Relaxed structures: Cu2C3S3

In Cu2C3S3, one Cu atom in 8 (site 3 of 3) was replaced by Zn, Ag or Cd. All runs used one cell of 32 atoms, in which the atoms and the lattice relaxed.

Zn substituting for Cu (site 3 of 3) in Cu2C3S3 (P-1), 1 in 8, relaxed in r2SCAN:
32
Lattice="7.873 -0.0212 0.0457 -0.7611 -8.1584 -0.016 2.9539 -3.5985 -7.4122" pbc="T T T"
Cu 6.215 -11.721 -7.394
C 4.969 -8.792 -6.715
C 8.9 -8.814 -6.704
C 3.964 -6.566 -6.749
C 7.891 -6.588 -6.717
C 4.374 -7.709 -6.055
C 8.303 -7.739 -6.037
S 7.125 -5.256 -5.887
S 3.176 -5.229 -5.943
S 5.48 -10.212 -5.833
S 9.405 -10.241 -5.831
S 4.174 -7.78 -4.302
S 8.096 -7.843 -4.288
Cu 8.586 -9.982 -3.713
Cu 4.663 -9.933 -3.705
Zn 3.898 -5.125 -3.71
Cu 7.819 -5.139 -3.725
Cu 2.074 -7.123 -3.389
Cu 6.075 -7.085 -3.423
S 1.829 -3.965 -3.148
S 5.838 -3.935 -3.116
S 0.657 -1.491 -1.614
S 4.607 -1.488 -1.562
S 3.052 -6.418 -1.512
S 7.002 -6.42 -1.502
C 1.749 -3.994 -1.389
C 5.689 -4 -1.362
C 2.192 -5.12 -0.691
C 6.134 -5.134 -0.676
C 1.175 -2.905 -0.726
C 5.11 -2.919 -0.693
Cu -0.69 -8.097 -0.042

Zn substituting for Cu (site 3 of 3) in Cu2C3S3 (P-1), 1 in 8, relaxed in PBEsol:
32
Lattice="7.735 0.0216 0.0536 -0.792 -8.1614 -0.0326 2.8749 -3.5964 -7.3656" pbc="T T T"
Cu 6.024 -11.706 -7.341
C 4.84 -8.783 -6.669
C 8.701 -8.788 -6.663
C 3.832 -6.556 -6.713
C 7.689 -6.561 -6.663
C 4.243 -7.697 -6.015
C 8.105 -7.715 -5.99
S 3.039 -5.223 -5.916
S 5.367 -10.187 -5.78
S 9.223 -10.209 -5.797
S 6.928 -5.236 -5.824
S 4.036 -7.765 -4.269
S 7.909 -7.826 -4.246
Cu 4.526 -9.895 -3.68
Zn 3.852 -5.118 -3.719
Cu 7.669 -5.144 -3.679
Cu 9.176 -1.799 -3.673
Cu 1.981 -7.011 -3.4
Cu 5.911 -7.015 -3.422
S 1.777 -3.975 -3.15
S 5.738 -3.882 -3.106
S 0.597 -1.498 -1.629
S 2.983 -6.424 -1.504
S 6.878 -6.38 -1.517
S 4.471 -1.461 -1.548
C 1.696 -3.997 -1.396
C 5.568 -3.965 -1.361
C 2.137 -5.122 -0.693
C 6.01 -5.105 -0.683
C 1.123 -2.903 -0.738
C 4.985 -2.887 -0.686
Cu -0.72 -8.106 -0.076

Ag substituting for Cu (site 3 of 3) in Cu2C3S3 (P-1), 1 in 8, relaxed in r2SCAN:
32
Lattice="7.9584 0.0336 0.0687 -0.8287 -8.1496 -0.0729 2.9383 -3.6217 -7.4764" pbc="T T T"
Cu 6.913 -3.596 -7.381
C 3.857 -6.616 -6.858
C 4.882 -8.823 -6.789
C 8.884 -8.825 -6.77
C 7.904 -6.59 -6.75
C 4.296 -7.734 -6.137
C 8.317 -7.746 -6.081
S 2.982 -5.312 -6.1
S 9.35 -10.281 -5.922
S 5.395 -10.232 -5.89
S 7.086 -5.29 -5.907
S 4.154 -7.759 -4.376
S 8.178 -7.823 -4.325
Ag 4.206 -4.887 -3.985
Cu 7.94 -5.027 -3.814
Cu 4.693 -9.837 -3.723
Cu 9.407 -1.83 -3.705
Cu 6.106 -6.98 -3.559
Cu 2.073 -6.898 -3.544
S 1.836 -3.997 -3.166
S 6.117 -3.744 -3.042
S 0.694 -1.495 -1.644
S 2.924 -6.491 -1.5
S 6.962 -6.406 -1.537
S 4.705 -1.418 -1.509
C 1.695 -4.035 -1.417
C 5.808 -3.916 -1.328
C 1.13 -2.94 -0.761
C 2.112 -5.162 -0.701
C 6.161 -5.099 -0.672
C 5.191 -2.861 -0.649
Cu 7.09 -8.117 -0.08

Ag substituting for Cu (site 3 of 3) in Cu2C3S3 (P-1), 1 in 8, relaxed in PBEsol:
32
Lattice="7.8097 0.025 0.1109 -0.8047 -8.1314 -0.0921 2.8472 -3.631 -7.4235" pbc="T T T"
Cu 6.75 -3.609 -7.285
C 3.756 -6.607 -6.805
C 4.769 -8.824 -6.732
C 8.701 -8.835 -6.705
C 7.734 -6.588 -6.664
C 4.193 -7.725 -6.083
C 8.147 -7.753 -6.006
S 2.902 -5.293 -6.049
S 9.167 -10.292 -5.87
S 5.284 -10.222 -5.831
S 6.93 -5.295 -5.807
S 8.02 -7.84 -4.257
S 4.05 -7.748 -4.329
Ag 4.099 -4.944 -3.924
Cu 4.594 -9.813 -3.686
Cu 7.755 -5.089 -3.691
Cu 9.216 -1.86 -3.651
Cu 5.982 -6.959 -3.543
Cu 2.019 -6.828 -3.543
S 1.79 -4.01 -3.163
S 5.967 -3.743 -3.023
S 0.643 -1.507 -1.656
S 2.875 -6.498 -1.492
S 6.855 -6.39 -1.538
S 4.596 -1.411 -1.47
C 1.66 -4.036 -1.419
C 5.689 -3.91 -1.31
C 1.103 -2.933 -0.765
C 2.078 -5.163 -0.7
C 6.053 -5.096 -0.664
C 5.089 -2.85 -0.62
Cu 6.979 -8.102 -0.081

Cd substituting for Cu (site 3 of 3) in Cu2C3S3 (P-1), 1 in 8, relaxed in r2SCAN:
32
Lattice="7.985 -0.0441 0.1269 -0.7482 -8.1493 -0.0564 2.9306 -3.6354 -7.4495" pbc="T T T"
Cu 6.236 -11.76 -7.377
C 4.936 -8.839 -6.756
C 3.93 -6.614 -6.824
C 8.939 -8.882 -6.712
C 7.962 -6.635 -6.676
C 4.345 -7.746 -6.109
S 3.089 -5.286 -6.065
C 8.359 -7.808 -6.023
S 9.4 -10.343 -5.874
S 5.448 -10.247 -5.855
S 7.203 -5.311 -5.814
S 4.147 -7.795 -4.352
S 8.164 -7.93 -4.271
Cd 4.174 -5.049 -3.779
Cu 4.804 -9.846 -3.668
Cu 9.434 -1.916 -3.666
Cu 7.942 -5.284 -3.626
Cu 6.098 -7.204 -3.425
Cu 2.001 -7.135 -3.4
S 1.832 -4.006 -3.166
S 6.182 -3.769 -3.008
S 0.738 -1.488 -1.649
S 2.997 -6.482 -1.503
S 7.052 -6.428 -1.517
S 4.767 -1.441 -1.458
C 1.751 -4.026 -1.411
C 5.869 -3.943 -1.287
C 1.196 -2.923 -0.757
C 2.172 -5.154 -0.698
C 6.233 -5.128 -0.641
C 5.254 -2.887 -0.605
Cu 7.261 -8.148 -0.02

Cd substituting for Cu (site 3 of 3) in Cu2C3S3 (P-1), 1 in 8, relaxed in PBEsol:
32
Lattice="7.8657 -0.0685 0.177 -0.712 -8.0966 -0.0715 2.8504 -3.6317 -7.3982" pbc="T T T"
Cu 6.137 -11.712 -7.302
C 3.833 -6.592 -6.769
C 4.844 -8.816 -6.694
C 8.781 -8.876 -6.633
C 7.813 -6.623 -6.587
C 4.254 -7.72 -6.05
S 2.991 -5.267 -6.014
C 8.21 -7.799 -5.938
S 9.242 -10.336 -5.803
S 5.368 -10.21 -5.79
S 7.064 -5.302 -5.72
S 4.057 -7.764 -4.3
S 8.035 -7.92 -4.19
Cd 4.151 -5.027 -3.78
Cu 4.761 -9.783 -3.619
Cu 7.829 -5.304 -3.551
Cu 9.28 -1.95 -3.593
Cu 5.994 -7.179 -3.381
Cu 1.975 -7.033 -3.405
S 1.814 -4.003 -3.157
S 6.12 -3.75 -2.967
S 0.696 -1.491 -1.651
S 2.971 -6.469 -1.489
S 6.967 -6.418 -1.49
C 1.728 -4.017 -1.406
S 4.689 -1.436 -1.416
C 5.793 -3.934 -1.255
C 1.172 -2.911 -0.756
C 2.152 -5.143 -0.689
C 6.151 -5.124 -0.614
C 5.18 -2.877 -0.57
Cu 7.167 -8.128 0.003
